Hexagonal Sc3SnP2 from first principles

This crystal was derived from Sc3SnN2 (P63/mmc) by replacing N by P.

We optimised the atoms and lattice with plane-wave r2SCAN in our DFT code, keeping the symmetry. For comparison we relaxed it with the hybrid HSE06 (our DFT code) and PBEsol (our DFT code).

Computing times, on virtual CPUs of a shared AMD EPYC server
Method | k-points | One run
r2SCAN (our DFT code) | 10×10×2 | 58 s on 1 CPU
PBEsol (our DFT code) | 10×10×2 | 39 s on 1 CPU
r2SCAN+D3(BJ) (our DFT code) | 10×10×2 | 42 s on 1 CPU
rMS-RPBEl (VASP) | 10×10×2 | not given
HISS (our DFT code) | 10×10×2 | 51 s on 8 CPUs
HSE06 (our DFT code) | 10×10×2 | 62 s on 8 CPUs
One run is the wall time to compute the 12-atom cell from scratch, at fixed geometry with those k-points, plus any analysis of its bands, orbitals and charges, which differs between methods.

The formation energy's elemental references include orthorhombic P. HSE06 tends to make a metal's bands too wide and its moments too large, so a GGA is often nearer to measurement. The density of states is a broadened average over interpolated bands, and can be 20% or more from the value at the Fermi level itself.

data_Sc3SnP2
_symmetry_space_group_name_H-M 'P63/mmc'
_symmetry_Int_Tables_number 194
_cell_length_a 3.718
_cell_length_b 3.718
_cell_length_c 20.861
_cell_angle_alpha 90
_cell_angle_beta 90
_cell_angle_gamma 120
loop_
_atom_site_label
_atom_site_fract_x
_atom_site_fract_y
_atom_site_fract_z
P1 0.6667 0.3333 0.0746
Sc1 0 0 0
Sc2 0.3333 0.6667 0.1426
Sn1 0 0 0.25

Property | Method and value
Formation energy (eV/atom) | r2SCAN gives −1.387, HSE06 gives −1.388, PBEsol gives −1.296
Volume per atom (Å³) | r2SCAN gives 20.81, HSE06 gives 20.65, PBEsol gives 20.10
Bulk modulus (GPa) | r2SCAN gives 86, HSE06 gives 88, PBEsol gives 87
Density of states within 0.4 eV of E_F (states/eV per atom) | r2SCAN gives 0.26, HSE06 gives 0.22, PBEsol gives 0.27
Shear modulus (GPa) | r2SCAN gives 57, HSE06 gives 59, PBEsol gives 56
Debye temperature from elasticity (K) | r2SCAN gives 441, HSE06 gives 447, PBEsol gives 434

It has no band gap in r2SCAN, and the states at the Fermi level are mainly Sc d. It has none in HISS or HSE06 either. The machine-learned potential SevenNet-l3i5 disagrees on the shear modulus, giving 29 GPa.

At 0 K, PBEsol finds no imaginary vibration at the zone centre, though the machine-learned potential SevenNet-l3i5 finds a vibration that is very soft or unstable.